Relaxed structures: ScAl3

In ScAl3, every Al atom was replaced by Ga or In. Each began in the structure of ScAl3, and the atoms and the lattice relaxed within its symmetry.

ScGa3 (Pm-3m), held on the lattice of ScAl3, relaxed in PBEsol (VASP):
{"group": "Pm-3m", "cell": {"a": 4.073}, "sites": [["Ga", "3c", 0, 0.5, 0.5], ["Sc", "1a", 0, 0, 0]]}
